Relaxed structures: PtCu3Al8

One point defect at a time was put into PtCu3Al8: Al vacancy (next to 11 Al, 2 Cu and 2 Pt); Cu vacancy (site 2 of 3); Al-on-Cu antisite (site 2 of 3). The perfect cell has 36 atoms. Its lattice was held, and the atoms relaxed.

A neutral Al vacancy (next to 11 Al, 2 Cu and 2 Pt) in PtCu3Al8 (C222), 36-atom cell, relaxed in PBEsol (VASP):
35
Lattice="0 -8.4832 0 -7.3624 4.2416 0 0 0 -8.5923" pbc="T T T"
Cu 0.001 -8.455 -8.584
Cu -4.909 -0.028 -8.584
Cu -2.454 0 -8.591
Al -6.135 2.121 -7.891
Al -1.263 -6.354 -7.773
Al -3.645 -2.13 -7.773
Al -3.668 -5.019 -6.476
Al -1.24 -3.464 -6.476
Al -1.232 -0.767 -6.466
Al -3.677 0.767 -6.466
Al -6.124 -3.481 -6.427
Al -6.147 -0.761 -6.427
Al -6.135 2.121 -5.192
Al -1.146 -6.343 -5.05
Al -3.762 -2.14 -5.05
Pt -4.905 -4.32 -4.305
Cu -7.35 -4.246 -4.282
Cu -2.454 -4.242 -4.302
Pt -0.004 -4.164 -4.305
Cu -4.921 0.004 -4.282
Pt -2.454 0 -4.313
Al -3.651 -6.37 -3.472
Al -1.257 -2.113 -3.472
Al -1.202 -5.028 -2.161
Al -3.706 -3.455 -2.161
Al -1.24 -7.716 -2.13
Al -3.668 -0.767 -2.13
Al -6.132 0.748 -2.14
Al -6.138 3.494 -2.14
Al -6.135 -2.121 -0.786
Al -1.23 -2.113 -0.776
Al -3.678 2.113 -0.776
Cu -0.005 -4.261 -0.004
Cu -4.903 -4.222 -0.004
Cu -2.454 -4.242 -0.037

A neutral Cu vacancy (site 2 of 3) in PtCu3Al8 (C222), 36-atom cell, relaxed in PBEsol (VASP):
{"group": "C222", "cell": {"a": 8.483, "b": 14.725, "c": 8.592}, "sites": [["Al", "4k", 0.25, 0.25, 0.5994], ["Al", "4k", 0.25, 0.25, 0.9129], ["Al", "8l", 0.0853, 0.0832, 0.7579], ["Al", "8l", 0.0913, 0.2495, 0.2456], ["Al", "8l", 0.0921, 0.4168, 0.7537], ["Al", "8l", 0.2445, 0.0828, 0.0865], ["Al", "8l", 0.2492, 0.084, 0.4034], ["Cu", "2b", 0, 0.5, 0], ["Cu", "2d", 0, 0, 0.5], ["Cu", "4g", 0, 0.1643, 0], ["Cu", "4g", 0, 0.3332, 0], ["Cu", "4h", 0, 0.3334, 0.5], ["Pt", "2c", 0, 0.5, 0.5], ["Pt", "4h", 0, 0.1673, 0.5]]}

A neutral Al-on-Cu antisite (site 2 of 3) in PtCu3Al8 (C222), 36-atom cell, relaxed in PBEsol (VASP):
{"group": "C222", "cell": {"a": 8.483, "b": 14.725, "c": 8.592}, "sites": [["Al", "2a", 0, 0, 0], ["Al", "4k", 0.25, 0.25, 0.5974], ["Al", "4k", 0.25, 0.25, 0.9107], ["Al", "8l", 0.0884, 0.4166, 0.7537], ["Al", "8l", 0.0914, 0.249, 0.2463], ["Al", "8l", 0.097, 0.0863, 0.7446], ["Al", "8l", 0.2403, 0.4127, 0.0937], ["Al", "8l", 0.2495, 0.0831, 0.4047], ["Cu", "2b", 0, 0.5, 0], ["Cu", "2d", 0, 0, 0.5], ["Cu", "4g", 0, 0.164, 0], ["Cu", "4g", 0, 0.3312, 0], ["Cu", "4h", 0, 0.3339, 0.5], ["Pt", "2c", 0, 0.5, 0.5], ["Pt", "4h", 0, 0.168, 0.5]]}
